Computed properties of InGa5NSb5 (Pmm2)

InGa5NSb5 was built from InGa5PSb5 (Pmm2; itself made from GaSb by substitution) by replacing P by N.

PBEsol: plane-wave DFT (Quantum ESPRESSO), gave the structure
PET-OMat-S: machine-learned potential, relaxed for itself
LAK: meta-GGA DFT (VASP), at the PBEsol geometry

Computing times, on virtual CPUs of a shared server
Method | k-points | One run
PBEsol (Quantum ESPRESSO) | 8×8×2 | 13 min on 16 CPUs
LAK (VASP) | 8×8×2 | not given
HSE06 (VASP) | 4×4×1 | not given
PET-OMat-S | n/a | under 1 s on 1 CPU
One run is the wall time to compute the 12-atom cell from scratch, at fixed geometry with those k-points, plus any analysis of its bands, orbitals and charges, which differs between methods.

A machine-learned potential finds that this structure, once disturbed, distorts and gains at least 87 meV per atom. The density of states is a broadened average over interpolated bands, and can be 20% or more from the value at the Fermi level itself.

The crystal is orthorhombic (Pmm2). Its primitive cell in JSON:
{"lattice_angstrom": [[4.1658, 0.0, 0.0], [0.0, 4.1914, 0.0], [0.0, 0.0, 17.7048]], "species": ["N", "Ga", "Ga", "Ga", "Ga", "Ga", "In", "Sb", "Sb", "Sb", "Sb", "Sb"], "fractional": [[0.0, 0.5, 0.9098], [0.0, 0.0, 0.953], [0.0, 0.0, 0.3337], [0.5, 0.5, 0.5122], [0.0, 0.0, 0.6903], [0.5, 0.5, 0.867], [0.5, 0.5, 0.1424], [0.5, 0.0, 0.043], [0.0, 0.5, 0.2461], [0.5, 0.0, 0.4235], [0.0, 0.5, 0.6013], [0.5, 0.0, 0.7778]]}

At 0 K, PET-OMat-S finds it unstable, with imaginary vibration at the zone centre (down to 128i cm⁻¹). In PBEsol it is unstable against its elements.

Property | PBEsol | PET-OMat-S | LAK
Formation energy (eV/atom) | 0.058 | 0.047 | n/a
Volume per atom (Å³) | 25.76 | 27.16 | n/a
Density of states within 0.4 eV of E_F (states/eV per atom) | 0.17 | n/a | 0.11

It has no band gap in PBEsol.